Relaxed structures: InGaO3

In InGaO3, one Ga atom in 8 was replaced by Co or Ni. All runs used one cell of 40 atoms, in which the atoms and the lattice relaxed.

InGaO3 (P63/mmc), relaxed in BEEF-vdW (VASP):
{"group": "P6_3/mmc", "cell": {"a": 3.376, "c": 12.249}, "sites": [["Ga", "2d", "1/3", "2/3", 0.75], ["In", "2a", 0, 0, 0], ["O", "2b", 0, 0, 0.25], ["O", "4f", "1/3", "2/3", 0.5873]]}

Co substituting for Ga in InGaO3 (P63/mmc), 1 in 8, spin-polarized, relaxed in r2SCAN (our DFT code):
{"group": "P-6m2", "cell": {"a": 6.642, "c": 12.061}, "sites": [["Co", "1a", 0, 0, 0], ["Ga", "1f", "2/3", "1/3", 0.5], ["Ga", "3j", 0.0005, 0.5003, 0], ["Ga", "3k", 0.167, 0.334, 0.5], ["In", "2h", "1/3", "2/3", 0.2497], ["In", "6n", 0.3328, 0.1664, 0.2505], ["O", "1c", "1/3", "2/3", 0], ["O", "1d", "1/3", "2/3", 0.5], ["O", "2g", 0, 0, 0.1656], ["O", "2i", "2/3", "1/3", 0.3374], ["O", "3j", 0.3326, 0.1663, 0], ["O", "3k", 0.3333, 0.1666, 0.5], ["O", "6n", 0.1675, 0.335, 0.3378], ["O", "6n", 0.5004, 0.0007, 0.1621]]}

Co substituting for Ga in InGaO3 (P63/mmc), 1 in 8, spin-polarized, relaxed in PBEsol (our DFT code):
{"group": "P-6m2", "cell": {"a": 6.652, "c": 12.06}, "sites": [["Co", "1a", 0, 0, 0], ["Ga", "1f", "2/3", "1/3", 0.5], ["Ga", "3j", 0.0005, 0.5003, 0], ["Ga", "3k", 0.167, 0.3339, 0.5], ["In", "2h", "1/3", "2/3", 0.2495], ["In", "6n", 0.3327, 0.1663, 0.2503], ["O", "1c", "1/3", "2/3", 0], ["O", "1d", "1/3", "2/3", 0.5], ["O", "2g", 0, 0, 0.1652], ["O", "2i", "2/3", "1/3", 0.3371], ["O", "3j", 0.3312, 0.1656, 0], ["O", "3k", 0.3332, 0.1666, 0.5], ["O", "6n", 0.1675, 0.335, 0.3374], ["O", "6n", 0.5004, 0.0009, 0.1622]]}

Co substituting for Ga in InGaO3 (P63/mmc), 1 in 8, spin-polarized, relaxed in BEEF-vdW (VASP) (doubtful):
{"group": "P-6m2", "cell": {"a": 6.761, "c": 12.176}, "sites": [["Co", "1a", 0, 0, 0], ["Ga", "1f", "2/3", "1/3", 0.5], ["Ga", "3j", 0.0009, 0.5004, 0], ["Ga", "3k", 0.1662, 0.3324, 0.5], ["In", "2h", "1/3", "2/3", 0.2503], ["In", "6n", 0.3335, 0.1668, 0.2481], ["O", "1c", "1/3", "2/3", 0], ["O", "1d", "1/3", "2/3", 0.5], ["O", "2g", 0, 0, 0.159], ["O", "2i", "2/3", "1/3", 0.3365], ["O", "3j", 0.3333, 0.1666, 0], ["O", "3k", 0.3334, 0.1667, 0.5], ["O", "6n", 0.0008, 0.5004, 0.1627], ["O", "6n", 0.1659, 0.3317, 0.3364]]}

Co substituting for Ga in InGaO3 (P63/mmc), 1 in 8, spin-polarized, relaxed in r2SCAN+rVV10 (our DFT code):
{"group": "P-6m2", "cell": {"a": 6.626, "c": 12.027}, "sites": [["Co", "1a", 0, 0, 0], ["Ga", "1f", "2/3", "1/3", 0.5], ["Ga", "3j", 0.0005, 0.5002, 0], ["Ga", "3k", 0.167, 0.3339, 0.5], ["In", "2h", "1/3", "2/3", 0.2496], ["In", "6n", 0.3328, 0.1664, 0.2505], ["O", "1c", "1/3", "2/3", 0], ["O", "1d", "1/3", "2/3", 0.5], ["O", "2g", 0, 0, 0.1654], ["O", "2i", "2/3", "1/3", 0.3374], ["O", "3j", 0.3326, 0.1663, 0], ["O", "3k", 0.3333, 0.1666, 0.5], ["O", "6n", 0.1675, 0.335, 0.3378], ["O", "6n", 0.5004, 0.0008, 0.162]]}

Ni substituting for Ga in InGaO3 (P63/mmc), 1 in 8, spin-polarized, relaxed in r2SCAN (our DFT code):
{"group": "P-6m2", "cell": {"a": 6.655, "c": 11.952}, "sites": [["Ga", "1f", "2/3", "1/3", 0.5], ["Ga", "3j", 0.0008, 0.5004, 0], ["Ga", "3k", 0.1658, 0.3317, 0.5], ["In", "2h", "1/3", "2/3", 0.2509], ["In", "6n", 0.3341, 0.167, 0.2476], ["Ni", "1a", 0, 0, 0], ["O", "1c", "1/3", "2/3", 0], ["O", "1d", "1/3", "2/3", 0.5], ["O", "2g", 0, 0, 0.1563], ["O", "2i", "2/3", "1/3", 0.3366], ["O", "3j", 0.3374, 0.1687, 0], ["O", "3k", 0.3335, 0.1668, 0.5], ["O", "6n", 0.0019, 0.5009, 0.1633], ["O", "6n", 0.165, 0.33, 0.3363]]}

Ni substituting for Ga in InGaO3 (P63/mmc), 1 in 8, spin-polarized, relaxed in PBEsol (our DFT code):
{"group": "P-6m2", "cell": {"a": 6.665, "c": 11.951}, "sites": [["Ga", "1f", "2/3", "1/3", 0.5], ["Ga", "3j", 0.0008, 0.5004, 0], ["Ga", "3k", 0.1658, 0.3316, 0.5], ["In", "2h", "1/3", "2/3", 0.2508], ["In", "6n", 0.334, 0.167, 0.2474], ["Ni", "1a", 0, 0, 0], ["O", "1c", "1/3", "2/3", 0], ["O", "1d", "1/3", "2/3", 0.5], ["O", "2g", 0, 0, 0.156], ["O", "2i", "2/3", "1/3", 0.3363], ["O", "3j", 0.3358, 0.1679, 0], ["O", "3k", 0.3335, 0.1668, 0.5], ["O", "6n", 0.0018, 0.5009, 0.1633], ["O", "6n", 0.165, 0.33, 0.3359]]}

Ni substituting for Ga in InGaO3 (P63/mmc), 1 in 8, spin-polarized, relaxed in BEEF-vdW (VASP):
{"group": "P-6m2", "cell": {"a": 6.768, "c": 12.158}, "sites": [["Ga", "1f", "2/3", "1/3", 0.5], ["Ga", "3j", 0.0005, 0.5003, 0], ["Ga", "3k", 0.1659, 0.3317, 0.5], ["In", "2h", "1/3", "2/3", 0.2507], ["In", "6n", 0.3343, 0.1671, 0.2478], ["Ni", "1a", 0, 0, 0], ["O", "1c", "1/3", "2/3", 0], ["O", "1d", "1/3", "2/3", 0.5], ["O", "2g", 0, 0, 0.157], ["O", "2i", "2/3", "1/3", 0.3366], ["O", "3j", 0.3384, 0.1692, 0], ["O", "3k", 0.3335, 0.1667, 0.5], ["O", "6n", 0.0018, 0.5009, 0.1635], ["O", "6n", 0.1651, 0.3302, 0.3361]]}

Ni substituting for Ga in InGaO3 (P63/mmc), 1 in 8, spin-polarized, relaxed in r2SCAN+rVV10 (our DFT code):
{"group": "P-6m2", "cell": {"a": 6.64, "c": 11.917}, "sites": [["Ga", "1f", "2/3", "1/3", 0.5], ["Ga", "3j", 0.0008, 0.5004, 0], ["Ga", "3k", 0.1658, 0.3317, 0.5], ["In", "2h", "1/3", "2/3", 0.251], ["In", "6n", 0.334, 0.167, 0.2476], ["Ni", "1a", 0, 0, 0], ["O", "1c", "1/3", "2/3", 0], ["O", "1d", "1/3", "2/3", 0.5], ["O", "2g", 0, 0, 0.1563], ["O", "2i", "2/3", "1/3", 0.3366], ["O", "3j", 0.3372, 0.1686, 0], ["O", "3k", 0.3336, 0.1668, 0.5], ["O", "6n", 0.002, 0.501, 0.1632], ["O", "6n", 0.165, 0.33, 0.3363]]}
